Relaxed structures: Mg2Cd3S3Te2

A uniaxial stress strained Mg2Cd3S3Te2 along [11-20]. Positive strain is tensile. Indices refer to the conventional cell of the ordered crystal (R3m). The atoms and the rest of the lattice relaxed, so that the only stress is the imposed one.

Mg2Cd3S3Te2 (R3m), -1.6% uniaxial strain along [11-20], relaxed in HSE06:
{"group": "Cm", "cell": {"a": 7.499, "b": 4.231, "c": 17.915, "beta": 98.64}, "sites": [["Cd", "2a", 0.0954, 0.5, 0.7887], ["Cd", "2a", 0.1999, 0, 0.6006], ["Cd", "2a", 0.303, 0.5, 0.4143], ["Mg", "2a", 0.003, 0, 0.0124], ["Mg", "2a", 0.3955, 0, 0.1878], ["S", "2a", 0.051, 0, 0.1505], ["S", "2a", 0.2492, 0, 0.7448], ["S", "2a", 0.354, 0.5, 0.5573], ["Te", "2a", 0.1503, 0.5, 0.9485], ["Te", "2a", 0.4488, 0, 0.3451]]}

Mg2Cd3S3Te2 (R3m), -1.6% uniaxial strain along [11-20], relaxed in PBEsol:
{"group": "Cm", "cell": {"a": 7.44, "b": 4.196, "c": 17.778, "beta": 98.66}, "sites": [["Cd", "2a", 0.1969, 0, 0.5843], ["Cd", "2a", 0.3002, 0.5, 0.3997], ["Cd", "2a", 0.4051, 0, 0.2127], ["Mg", "2a", 0.1045, 0.5, 0.8118], ["Mg", "2a", 0.497, 0.5, 0.9879], ["S", "2a", 0.1456, 0, 0.4418], ["S", "2a", 0.2508, 0.5, 0.2557], ["S", "2a", 0.4487, 0.5, 0.8489], ["Te", "2a", 0.0511, 0.5, 0.6536], ["Te", "2a", 0.3502, 0, 0.0535]]}

Mg2Cd3S3Te2 (R3m), -1.6% uniaxial strain along [11-20], relaxed in r2SCAN:
{"group": "Cm", "cell": {"a": 7.497, "b": 4.229, "c": 17.897, "beta": 98.67}, "sites": [["Cd", "2a", 0.1969, 0, 0.5851], ["Cd", "2a", 0.3001, 0.5, 0.3995], ["Cd", "2a", 0.4049, 0, 0.2117], ["Mg", "2a", 0.1045, 0.5, 0.8123], ["Mg", "2a", 0.4971, 0.5, 0.988], ["S", "2a", 0.1457, 0, 0.4421], ["S", "2a", 0.2508, 0.5, 0.2553], ["S", "2a", 0.449, 0.5, 0.8496], ["Te", "2a", 0.0512, 0.5, 0.6547], ["Te", "2a", 0.3498, 0, 0.0519]]}

Mg2Cd3S3Te2 (R3m), -0.8% uniaxial strain along [11-20], relaxed in HSE06:
{"group": "Cm", "cell": {"a": 7.473, "b": 4.265, "c": 17.871, "beta": 98.32}, "sites": [["Cd", "2a", 0.0958, 0.5, 0.7885], ["Cd", "2a", 0.2, 0, 0.6004], ["Cd", "2a", 0.3038, 0.5, 0.4142], ["Mg", "2a", 0.0035, 0, 0.0122], ["Mg", "2a", 0.3957, 0, 0.1876], ["S", "2a", 0.0506, 0, 0.1506], ["S", "2a", 0.2488, 0, 0.7449], ["S", "2a", 0.3533, 0.5, 0.5575], ["Te", "2a", 0.15, 0.5, 0.9486], ["Te", "2a", 0.4487, 0, 0.3453]]}

Mg2Cd3S3Te2 (R3m), -0.8% uniaxial strain along [11-20], relaxed in PBEsol:
{"group": "Cm", "cell": {"a": 7.414, "b": 4.231, "c": 17.733, "beta": 98.35}, "sites": [["Cd", "2a", 0.1959, 0, 0.5845], ["Cd", "2a", 0.3001, 0.5, 0.3999], ["Cd", "2a", 0.4047, 0, 0.2129], ["Mg", "2a", 0.1043, 0.5, 0.8119], ["Mg", "2a", 0.4966, 0.5, 0.9881], ["S", "2a", 0.1464, 0, 0.4417], ["S", "2a", 0.2513, 0.5, 0.2556], ["S", "2a", 0.4491, 0.5, 0.8487], ["Te", "2a", 0.0511, 0.5, 0.6535], ["Te", "2a", 0.3507, 0, 0.0533]]}

Mg2Cd3S3Te2 (R3m), -0.8% uniaxial strain along [11-20], relaxed in r2SCAN:
{"group": "Cm", "cell": {"a": 7.471, "b": 4.264, "c": 17.851, "beta": 98.35}, "sites": [["Cd", "2a", 0.1961, 0, 0.5852], ["Cd", "2a", 0.3, 0.5, 0.3996], ["Cd", "2a", 0.4044, 0, 0.2119], ["Mg", "2a", 0.1044, 0.5, 0.8124], ["Mg", "2a", 0.4966, 0.5, 0.9881], ["S", "2a", 0.1465, 0, 0.442], ["S", "2a", 0.2512, 0.5, 0.2552], ["S", "2a", 0.4494, 0.5, 0.8495], ["Te", "2a", 0.0514, 0.5, 0.6545], ["Te", "2a", 0.3502, 0, 0.0517]]}

Mg2Cd3S3Te2 (R3m), +0.8% uniaxial strain along [11-20], relaxed in HSE06:
{"group": "Cm", "cell": {"a": 7.421, "b": 4.334, "c": 17.781, "beta": 97.67}, "sites": [["Cd", "2a", 0.1945, 0, 0.5861], ["Cd", "2a", 0.2999, 0.5, 0.3999], ["Cd", "2a", 0.4036, 0, 0.2118], ["Mg", "2a", 0.104, 0.5, 0.8126], ["Mg", "2a", 0.4954, 0.5, 0.988], ["S", "2a", 0.1482, 0, 0.4422], ["S", "2a", 0.2521, 0.5, 0.2549], ["S", "2a", 0.4501, 0.5, 0.8491], ["Te", "2a", 0.0517, 0.5, 0.6543], ["Te", "2a", 0.3508, 0, 0.051]]}

Mg2Cd3S3Te2 (R3m), +0.8% uniaxial strain along [11-20], relaxed in PBEsol:
{"group": "Cm", "cell": {"a": 7.359, "b": 4.299, "c": 17.64, "beta": 97.65}, "sites": [["Cd", "2a", 0.096, 0.5, 0.7867], ["Cd", "2a", 0.2, 0, 0.5998], ["Cd", "2a", 0.306, 0.5, 0.4152], ["Mg", "2a", 0.0045, 0, 0.0117], ["Mg", "2a", 0.3962, 0, 0.1878], ["S", "2a", 0.05, 0, 0.1515], ["S", "2a", 0.2477, 0, 0.7447], ["S", "2a", 0.352, 0.5, 0.5587], ["Te", "2a", 0.1486, 0.5, 0.947], ["Te", "2a", 0.4488, 0, 0.3469]]}

Mg2Cd3S3Te2 (R3m), +0.8% uniaxial strain along [11-20], relaxed in r2SCAN:
{"group": "Cm", "cell": {"a": 7.417, "b": 4.332, "c": 17.76, "beta": 97.65}, "sites": [["Cd", "2a", 0.1942, 0, 0.5855], ["Cd", "2a", 0.2999, 0.5, 0.3999], ["Cd", "2a", 0.4037, 0, 0.2123], ["Mg", "2a", 0.104, 0.5, 0.8126], ["Mg", "2a", 0.4955, 0.5, 0.9884], ["S", "2a", 0.1481, 0, 0.4416], ["S", "2a", 0.2521, 0.5, 0.2549], ["S", "2a", 0.4502, 0.5, 0.8492], ["Te", "2a", 0.0515, 0.5, 0.6541], ["Te", "2a", 0.3508, 0, 0.0514]]}

Mg2Cd3S3Te2 (R3m), +1.6% uniaxial strain along [11-20], relaxed in HSE06:
{"group": "Cm", "cell": {"a": 7.394, "b": 4.369, "c": 17.736, "beta": 97.33}, "sites": [["Cd", "2a", 0.1936, 0, 0.5863], ["Cd", "2a", 0.2998, 0.5, 0.4], ["Cd", "2a", 0.4033, 0, 0.212], ["Mg", "2a", 0.1037, 0.5, 0.8127], ["Mg", "2a", 0.4948, 0.5, 0.9881], ["S", "2a", 0.1489, 0, 0.4421], ["S", "2a", 0.2525, 0.5, 0.2548], ["S", "2a", 0.4503, 0.5, 0.849], ["Te", "2a", 0.0518, 0.5, 0.6542], ["Te", "2a", 0.3511, 0, 0.0509]]}

Mg2Cd3S3Te2 (R3m), +1.6% uniaxial strain along [11-20], relaxed in PBEsol:
{"group": "Cm", "cell": {"a": 7.331, "b": 4.333, "c": 17.592, "beta": 97.27}, "sites": [["Cd", "2a", 0.0964, 0.5, 0.7866], ["Cd", "2a", 0.2, 0, 0.5997], ["Cd", "2a", 0.3069, 0.5, 0.415], ["Mg", "2a", 0.0051, 0, 0.0116], ["Mg", "2a", 0.3965, 0, 0.1877], ["S", "2a", 0.0497, 0, 0.1517], ["S", "2a", 0.2473, 0, 0.7448], ["S", "2a", 0.3511, 0.5, 0.5588], ["Te", "2a", 0.1483, 0.5, 0.9472], ["Te", "2a", 0.4487, 0, 0.3471]]}

Mg2Cd3S3Te2 (R3m), +1.6% uniaxial strain along [11-20], relaxed in r2SCAN:
{"group": "Cm", "cell": {"a": 7.389, "b": 4.367, "c": 17.713, "beta": 97.28}, "sites": [["Cd", "2a", 0.0967, 0.5, 0.7876], ["Cd", "2a", 0.2001, 0, 0.5999], ["Cd", "2a", 0.3067, 0.5, 0.4143], ["Mg", "2a", 0.0051, 0, 0.0115], ["Mg", "2a", 0.3962, 0, 0.1873], ["S", "2a", 0.0495, 0, 0.1509], ["S", "2a", 0.2474, 0, 0.7452], ["S", "2a", 0.351, 0.5, 0.5585], ["Te", "2a", 0.1489, 0.5, 0.9487], ["Te", "2a", 0.4484, 0, 0.3461]]}

Mg2Cd3S3Te2 (R3m), +1.6% uniaxial strain along [11-20], other dimensions held, relaxed in HSE06:
{"group": "Cm", "cell": {"a": 7.447, "b": 4.369, "c": 17.826, "beta": 98.0}, "sites": [["Cd", "2a", 0.0976, 0.5, 0.7881], ["Cd", "2a", 0.2005, 0, 0.6], ["Cd", "2a", 0.3056, 0.5, 0.4137], ["Mg", "2a", 0.0046, 0, 0.0118], ["Mg", "2a", 0.3967, 0, 0.1875], ["S", "2a", 0.05, 0, 0.1508], ["S", "2a", 0.2482, 0, 0.7452], ["S", "2a", 0.3514, 0.5, 0.5578], ["Te", "2a", 0.1482, 0.5, 0.9491], ["Te", "2a", 0.4472, 0, 0.3461]]}

Mg2Cd3S3Te2 (R3m), +1.6% uniaxial strain along [11-20], other dimensions held, relaxed in PBEsol:
{"group": "Cm", "cell": {"a": 7.387, "b": 4.333, "c": 17.687, "beta": 98.0}, "sites": [["Cd", "2a", 0.0973, 0.5, 0.7866], ["Cd", "2a", 0.2004, 0, 0.5997], ["Cd", "2a", 0.3059, 0.5, 0.415], ["Mg", "2a", 0.0045, 0, 0.0114], ["Mg", "2a", 0.3971, 0, 0.1879], ["S", "2a", 0.0502, 0, 0.1515], ["S", "2a", 0.248, 0, 0.7447], ["S", "2a", 0.3516, 0.5, 0.5587], ["Te", "2a", 0.1475, 0.5, 0.9472], ["Te", "2a", 0.4475, 0, 0.3474]]}

Mg2Cd3S3Te2 (R3m), +1.6% uniaxial strain along [11-20], other dimensions held, relaxed in r2SCAN:
{"group": "Cm", "cell": {"a": 7.444, "b": 4.367, "c": 17.807, "beta": 98.01}, "sites": [["Cd", "2a", 0.0976, 0.5, 0.7876], ["Cd", "2a", 0.2006, 0, 0.6], ["Cd", "2a", 0.3059, 0.5, 0.4143], ["Mg", "2a", 0.0044, 0, 0.0114], ["Mg", "2a", 0.3967, 0, 0.1875], ["S", "2a", 0.0499, 0, 0.1507], ["S", "2a", 0.2481, 0, 0.7451], ["S", "2a", 0.3515, 0.5, 0.5584], ["Te", "2a", 0.1479, 0.5, 0.9487], ["Te", "2a", 0.4474, 0, 0.3463]]}
